Relaxed structures: GaAlSb2

A uniaxial stress strained GaAlSb2 along [0001]. Positive strain is tensile. Indices refer to the conventional cell of the ordered crystal (R3m). On the cubic axes of the simpler crystal in which Al and Ga aren't told apart, [0001] is of the type <111>. The atoms and the rest of the lattice relaxed, so that the only stress is the imposed one.

GaAlSb2 (R3m), -0.75% uniaxial strain along [0001], relaxed in PBEsol (VASP):
{"group": "R3m", "cell": {"a": 4.351, "c": 21.113}, "sites": [["Al", "3a", 0, 0, 0.9996], ["Ga", "3a", 0, 0, 0.4998], ["Sb", "3a", 0, 0, 0.1257], ["Sb", "3a", 0, 0, 0.6249]]}

GaAlSb2 (R3m), -1.5% uniaxial strain along [0001], relaxed in PBEsol (VASP):
{"group": "R3m", "cell": {"a": 4.358, "c": 20.953}, "sites": [["Al", "3a", 0, 0, 0.0006], ["Ga", "3a", 0, 0, 0.5004], ["Sb", "3a", 0, 0, 0.3748], ["Sb", "3a", 0, 0, 0.8741]]}

GaAlSb2 (R3m), -2.25% uniaxial strain along [0001], relaxed in PBEsol (VASP):
{"group": "R3m", "cell": {"a": 4.366, "c": 20.793}, "sites": [["Al", "3a", 0, 0, 0.0009], ["Ga", "3a", 0, 0, 0.5007], ["Sb", "3a", 0, 0, 0.3745], ["Sb", "3a", 0, 0, 0.8739]]}

GaAlSb2 (R3m), -2.25% uniaxial strain along [0001], other dimensions held, relaxed in PBEsol (VASP):
{"group": "R3m", "cell": {"a": 4.343, "c": 20.793}, "sites": [["Al", "3a", 0, 0, 0.9992], ["Ga", "3a", 0, 0, 0.4994], ["Sb", "3a", 0, 0, 0.126], ["Sb", "3a", 0, 0, 0.6253]]}
